Relaxed structures: RuPdGe2

In RuPdGe2, every Ru atom was replaced by Co, W or Ir. Each began in the structure of RuPdGe2, and the atoms and the lattice relaxed within its symmetry.

CoPdGe2 (P21), relaxed in PBE (GPAW):
{"group": "P2_1", "cell": {"a": 4.843, "b": 4.761, "c": 5.08, "beta": 90.73}, "sites": [["Co", "2a", 0.3648, 0.1355, 0.3882], ["Ge", "2a", 0.0965, 0.8343, 0.6498], ["Ge", "2a", 0.4044, 0.6627, 0.1952], ["Pd", "2a", 0.1249, 0.3675, 0.8784]]}

CoPdGe2 (P21), held on the lattice of RuPdGe2, relaxed in PBE (GPAW):
{"group": "P2_1", "cell": {"a": 4.886, "b": 4.942, "c": 5.004, "beta": 91.53}, "sites": [["Co", "2a", 0.3813, 0.1202, 0.6389], ["Ge", "2a", 0.1874, 0.658, 0.5781], ["Ge", "2a", 0.3553, 0.3382, 0.0811], ["Pd", "2a", 0.1255, 0.8837, 0.1283]]}
